Relaxed structures: CsRb4I5

In CsRb4I5, one Rb atom in 12 (site 2 of 2) was replaced by Sr, Ba or Tl. All runs used one cell of 30 atoms, in which the atoms and the lattice relaxed.

CsRb4I5 (R-3m), relaxed in r2SCAN (our DFT code):
{"group": "R-3m", "cell": {"a": 5.282, "c": 64.86}, "sites": [["Cs", "3a", 0, 0, 0], ["I", "3b", 0, 0, 0.5], ["I", "6c", 0, 0, 0.1016], ["I", "6c", 0, 0, 0.2969], ["Rb", "6c", 0, 0, 0.1992], ["Rb", "6c", 0, 0, 0.4023]]}

CsRb4I5 (R-3m), relaxed in vdW-DF3-opt2 (Quantum ESPRESSO):
{"group": "R-3m", "cell": {"a": 5.199, "c": 63.87}, "sites": [["Cs", "3a", 0, 0, 0], ["I", "3b", 0, 0, 0.5], ["I", "6c", 0, 0, 0.1015], ["I", "6c", 0, 0, 0.297], ["Rb", "6c", 0, 0, 0.1992], ["Rb", "6c", 0, 0, 0.4022]]}

Sr substituting for Rb (site 2 of 2) in CsRb4I5 (R-3m), 1 in 12, spin-polarized, relaxed in r2SCAN (our DFT code):
30
Lattice="7.9102 -4.567 0.0001 7.9088 4.5644 0.0001 -2.6365 1.5222 21.6766" pbc="T T T"
Cs 5.272 -0.076 0.006
Cs 0.065 0.039 0.006
Cs 10.482 0.035 0.004
I 13.181 1.217 2.577
I 2.898 1.674 2.577
I 7.648 1.672 2.578
Rb 2.637 -1.522 4.461
Rb 7.909 -1.524 4.461
Sr 5.272 3.043 4.503
I 10.777 -0.135 6.435
I 5.274 0.268 6.436
I 7.677 4.429 6.436
Rb 5.274 -2.996 8.722
Rb 2.594 1.497 8.722
Rb 7.95 1.497 8.721
I 7.91 -1.522 10.812
I 5.273 3.043 10.766
I 10.545 3.041 10.812
Rb 5.274 0.014 12.964
Rb 10.559 -0.009 12.959
Rb 7.896 4.557 12.964
I 5.273 -3.04 15.062
I 2.632 1.519 15.062
I 7.916 1.517 15.062
Rb 7.927 -1.515 17.195
Rb 10.547 3.023 17.195
Rb 5.256 3.053 17.194
I -0.003 0.002 19.279
I 5.27 0.001 19.279
I 10.552 -0.005 19.391

Sr substituting for Rb (site 2 of 2) in CsRb4I5 (R-3m), 1 in 12, spin-polarized, relaxed in PBEsol (our DFT code):
30
Lattice="7.8002 -4.5034 0.0001 7.7988 4.5011 0.0001 -2.5998 1.501 21.3109" pbc="T T T"
Cs 5.199 -0.064 0.004
Cs 0.055 0.032 0.004
Cs 10.344 0.03 0.005
I 12.998 1.207 2.496
I 2.852 1.647 2.496
I 7.547 1.645 2.497
Rb 2.601 -1.5 4.379
Rb 7.799 -1.503 4.379
Sr 5.199 3.001 4.398
I 10.637 -0.139 6.298
I 5.201 0.276 6.299
I 7.56 4.362 6.299
Rb 5.2 -2.964 8.574
Rb 2.566 1.481 8.574
Rb 7.833 1.48 8.573
I 7.8 -1.501 10.634
I 5.2 3 10.597
I 10.398 2.999 10.634
Rb 10.41 -0.008 12.748
Rb 5.2 0.012 12.751
Rb 7.788 4.495 12.751
I 5.202 -2.998 14.825
I 2.597 1.497 14.825
I 7.8 1.499 14.825
Rb 7.815 -1.494 16.918
Rb 5.184 3.01 16.917
Rb 10.4 2.982 16.918
I 0 0 18.998
I 5.2 -0.001 18.998
I 10.401 -0.002 19.086

Ba substituting for Rb (site 2 of 2) in CsRb4I5 (R-3m), 1 in 12, spin-polarized, relaxed in r2SCAN (our DFT code):
30
Lattice="7.8394 -4.5261 -0.051 7.8937 4.6201 -0.0255 -2.718 1.5692 21.723" pbc="T T T"
Cs 10.518 0.046 -0.029
I 7.755 1.641 2.179
I 13.183 1.445 2.471
I 2.799 1.564 2.522
Rb 7.86 -1.271 4.486
Rb 10.33 3.006 4.486
Ba 5.44 2.977 4.557
I 10.736 -0.08 6.513
I 4.985 0.056 6.549
I -0.152 0.213 6.575
Rb 7.831 1.597 8.527
Rb 5.157 -2.937 8.767
Rb 2.527 1.559 8.792
I 7.784 -1.384 10.796
I 5.223 3.103 10.793
I 10.389 3.128 10.796
Rb 5.162 0.086 12.936
Rb 10.421 0.101 12.911
Rb 7.805 4.664 12.936
I 5.15 -2.963 15.051
I 2.546 1.579 15.076
I 7.795 1.618 15.056
Rb 7.787 -1.424 17.164
Rb 5.167 3.135 17.186
Rb 10.425 3.146 17.164
I 5.17 0.101 19.298
I 10.41 0.108 19.327
I 7.796 4.65 19.298
Cs 5.185 -2.885 21.649
Cs 2.496 1.51 21.675

Ba substituting for Rb (site 2 of 2) in CsRb4I5 (R-3m), 1 in 12, spin-polarized, relaxed in PBEsol (our DFT code) (doubtful: this method may have relaxed the cell to another structure than the given one):
30
Lattice="7.7594 -4.4799 -0.0058 7.767 4.493 -0.0029 -2.5984 1.5002 21.2663" pbc="T T T"
Cs 5.177 -0.057 0.02
Cs 0.054 0.029 0.023
Cs 10.301 0.037 0.036
I 12.947 1.37 2.401
I 2.711 1.559 2.407
I 7.637 1.576 2.403
Rb 7.764 -1.481 4.359
Ba 5.173 2.998 4.359
Rb 10.348 2.994 4.359
I 10.474 -0.062 6.366
I 5.162 0.14 6.36
I 7.643 4.437 6.36
Rb 5.169 -2.941 8.534
Rb 2.548 1.479 8.536
Rb 7.789 1.488 8.517
I 7.756 -1.481 10.593
I 5.174 2.998 10.558
I 10.343 3.001 10.593
Rb 5.168 0.02 12.711
Rb 10.353 0.008 12.708
Rb 7.75 4.492 12.711
I 5.168 -2.977 14.79
I 2.578 1.497 14.792
I 7.755 1.507 14.79
Rb 7.767 -1.476 16.897
Rb 5.154 3.009 16.901
Rb 10.345 2.988 16.897
I 5.169 0.013 18.969
I 10.337 0.017 19.044
I 7.757 4.495 18.969

Ba substituting for Rb (site 2 of 2) in CsRb4I5 (R-3m), 1 in 12, spin-polarized, relaxed in HSE06 (our DFT code):
30
Lattice="7.9182 -4.5716 -0.0464 7.9548 4.6349 -0.0232 -2.7352 1.5791 21.8056" pbc="T T T"
Cs 10.614 0.024 -0.031
I 7.817 1.638 2.163
I 13.306 1.385 2.467
I 2.863 1.583 2.513
Rb 7.942 -1.289 4.515
Rb 10.415 2.994 4.515
Ba 5.516 2.967 4.568
I 10.902 -0.143 6.508
I 5.005 0.065 6.564
I -0.181 0.226 6.587
Rb 7.883 1.601 8.569
Rb 5.2 -2.961 8.798
Rb 2.537 1.57 8.821
I 7.851 -1.417 10.846
I 10.481 3.137 10.846
I 5.251 3.12 10.858
Rb 5.214 0.078 12.993
Rb 10.512 0.082 12.969
Rb 7.867 4.673 12.993
I 5.205 -2.998 15.126
I 2.572 1.584 15.149
I 7.868 1.609 15.132
Rb 7.865 -1.455 17.24
Rb 10.52 3.144 17.24
Rb 5.217 3.14 17.273
I 5.221 0.079 19.394
I 10.507 0.085 19.408
I 7.87 4.666 19.394
Cs 5.243 -2.93 21.729
Cs 2.531 1.517 21.752

Tl substituting for Rb (site 2 of 2) in CsRb4I5 (R-3m), 1 in 12, relaxed in r2SCAN (our DFT code):
30
Lattice="7.8972 -4.5595 0 7.8972 4.5595 0 -2.6324 1.5198 21.5482" pbc="T T T"
Cs 0.013 0.008 0.047
Cs 5.265 -0.015 0.047
Cs 10.516 0.008 0.047
I 13.162 1.448 2.419
I 2.695 1.556 2.419
I 7.835 1.556 2.419
Rb 2.632 -1.52 4.459
Rb 7.897 -1.52 4.459
Tl 5.265 3.04 4.46
I 10.585 -0.032 6.504
I 5.265 0.064 6.504
I 7.842 4.528 6.504
Rb 5.265 -3.033 8.622
Rb 2.626 1.516 8.622
Rb 7.903 1.516 8.622
I 2.632 -1.52 10.741
I 7.897 -1.52 10.741
I 5.265 3.04 10.745
Rb 5.265 0.002 12.862
Rb 10.531 -0.001 12.863
Rb 7.895 4.558 12.862
I 5.266 -3.038 14.983
I 2.631 1.518 14.983
I 7.897 1.52 14.983
Rb 7.901 -1.518 17.105
Rb 5.261 3.042 17.104
Rb 10.53 3.035 17.105
I 0 0 19.218
I 5.265 0 19.218
I 10.53 0 19.232

Tl substituting for Rb (site 2 of 2) in CsRb4I5 (R-3m), 1 in 12, relaxed in PBEsol (our DFT code):
30
Lattice="7.7742 -4.4884 -0.0001 7.7743 4.4886 -0.0001 -2.5916 1.4963 21.1878" pbc="T T T"
Cs 0.017 0.01 0.057
Cs 5.183 -0.02 0.057
Cs 10.348 0.01 0.057
I 12.957 1.406 2.376
I 2.67 1.541 2.376
I 7.696 1.541 2.376
Rb 2.591 -1.496 4.372
Rb 7.774 -1.496 4.372
Tl 5.183 2.992 4.371
I 10.436 -0.04 6.37
I 5.183 0.081 6.37
I 7.704 4.448 6.37
Rb 5.183 -2.982 8.463
Rb 2.582 1.491 8.463
Rb 7.783 1.491 8.463
I 2.591 -1.496 10.556
I 7.774 -1.496 10.556
I 5.183 2.993 10.556
Rb 5.183 0.003 12.648
Rb 10.368 -0.001 12.649
Rb 7.771 4.487 12.648
I 5.184 -2.99 14.741
I 2.59 1.494 14.741
I 7.774 1.496 14.741
Rb 7.779 -1.493 16.835
Rb 5.178 2.995 16.834
Rb 10.365 2.987 16.835
I 0 0 18.92
I 5.183 0.001 18.92
I 10.366 0 18.94

Tl substituting for Rb (site 2 of 2) in CsRb4I5 (R-3m), 1 in 12, relaxed in vdW-DF3-opt2 (Quantum ESPRESSO):
30
Lattice="7.7761 -4.4895 0 7.776 4.4895 0 -2.592 1.4965 21.2197" pbc="T T T"
Cs 0.015 0.009 0.048
Cs 5.184 -0.018 0.048
Cs 10.353 0.009 0.048
I 12.96 1.427 2.375
I 2.652 1.531 2.375
I 7.715 1.532 2.375
Rb 2.592 -1.496 4.386
Rb 7.776 -1.496 4.386
Tl 5.184 2.993 4.385
I 10.421 -0.031 6.401
I 5.184 0.061 6.401
I 7.723 4.459 6.401
Rb 5.184 -2.986 8.487
Rb 2.586 1.493 8.487
Rb 7.782 1.493 8.487
I 2.592 -1.497 10.579
I 7.777 -1.496 10.579
I 5.184 2.993 10.576
Rb 5.184 0.003 12.668
Rb 10.37 -0.001 12.669
Rb 7.774 4.488 12.668
I 5.186 -2.99 14.759
I 2.591 1.493 14.759
I 7.776 1.497 14.759
Rb 7.781 -1.494 16.85
Rb 5.179 2.996 16.848
Rb 10.368 2.987 16.85
I 0 0 18.931
I 5.184 0 18.931
I 10.368 0 18.952

Tl substituting for Rb (site 2 of 2) in CsRb4I5 (R-3m), 1 in 12, relaxed in HSE06 (our DFT code):
30
Lattice="7.9465 -4.5879 0 7.9465 4.588 0 -2.6489 1.5293 21.658" pbc="T T T"
Cs 0.009 0.005 0.043
Cs 5.298 -0.01 0.043
Cs 10.587 0.005 0.043
I 13.244 1.462 2.408
I 2.707 1.563 2.408
I 7.889 1.563 2.408
Rb 2.649 -1.529 4.469
Rb 7.947 -1.529 4.469
Tl 5.298 3.059 4.467
I 10.649 -0.031 6.532
I 5.298 0.062 6.532
I 7.893 4.557 6.532
Rb 5.298 -3.056 8.666
Rb 2.646 1.528 8.666
Rb 7.949 1.528 8.666
I 2.649 -1.529 10.797
I 7.947 -1.529 10.797
I 5.298 3.059 10.807
Rb 5.298 0.001 12.934
Rb 10.596 0 12.934
Rb 7.946 4.588 12.934
I 5.298 -3.057 15.069
I 2.648 1.528 15.069
I 7.947 1.529 15.069
Rb 7.949 -1.528 17.204
Rb 5.295 3.06 17.203
Rb 10.595 3.056 17.204
I 0 0 19.335
I 5.298 0 19.335
I 10.596 0 19.34
